Crystal record: W4Nb2C3Si3 (P3m1)

This crystal was built from W4Mo2C3Si3 (P3m1; itself made from WC by substitution) by replacing Mo by Nb.

r2SCAN: meta-GGA DFT (our DFT code), gave the structure
HSE06: hybrid DFT (our DFT code), relaxed for itself

Computing times, on virtual CPUs of a shared AMD EPYC server
Method | k-points | One run
r2SCAN (our DFT code) | 14×14×2 | 94 s on 1 CPU
r2SCAN+SOC (our DFT code) | 14×14×2 | 2.2 min on 2 CPUs
TM (VASP) | 14×14×2 | not given
HSE06 (our DFT code) | 13×13×2 | 99 s on 8 CPUs
One run is the wall time to compute the 12-atom cell from scratch, at fixed geometry with those k-points, plus any analysis of its bands, orbitals and charges, which differs between methods.

The formation energy's elemental references include diamond-cubic C. The resistivity is only the part that phonons cause in a perfect, ordered crystal, by the Boltzmann equation with harmonic phonons and no thermal expansion. In tests, half of 74 compounds measured 1.1 to 2 times r2SCAN's value, or 1.2 to 2.1 times PBEsol's, in part from their defects. A quarter measured more, carbides often several times as much, and a few about a third less than was computed. Spin-orbit coupling is left out, and can matter with W: in tests with Ta, W, Re, Ir and Pt, leaving it out put the resistivity 4 to 36% low. With a mean free path under about 3 nm a real metal's resistivity begins to saturate. That is left out, and may be why PBEsol puts titanium's and vanadium's about 25% high. Vanadium's is 60% high in r2SCAN, which makes its coupling too strong. The mean over directions is the inverse of the mean conductivity, and is near a polycrystal's value. HSE06 tends to make a metal's bands too wide and its moments too large, so a GGA is often nearer to measurement.

The crystal is trigonal (P3m1). Its primitive cell in POSCAR format:
W4Nb2C3Si3
1.0
3.0004 0 0
-1.5002 2.5984 0
0 0 19.8887
C Si Nb W
3 3 2 4
Direct
0.6667 0.3333 0.4343
0.6667 0.3333 0.5874
0.6667 0.3333 0.7275
0.6667 0.3333 0.0879
0.6667 0.3333 0.2717
0.6667 0.3333 0.8913
0 0 0.9884
0 0 0.5115
0 0 0.1815
0 0 0.368
0 0 0.6548
0 0 0.7957

Property | Method and value
Formation energy (eV/atom) | r2SCAN gives −0.134, HSE06 gives −0.138
Volume per atom (Å³) | r2SCAN gives 12.92, HSE06 gives 12.77
Resistivity from phonons at 300 K (mean over directions), in μΩ cm | r2SCAN gives 106

It has no band gap in r2SCAN, and the states at the Fermi level are mainly W d and Nb d. It has none in HSE06 either.

At 0 K, r2SCAN finds no imaginary vibration in a supercell of 600 atoms.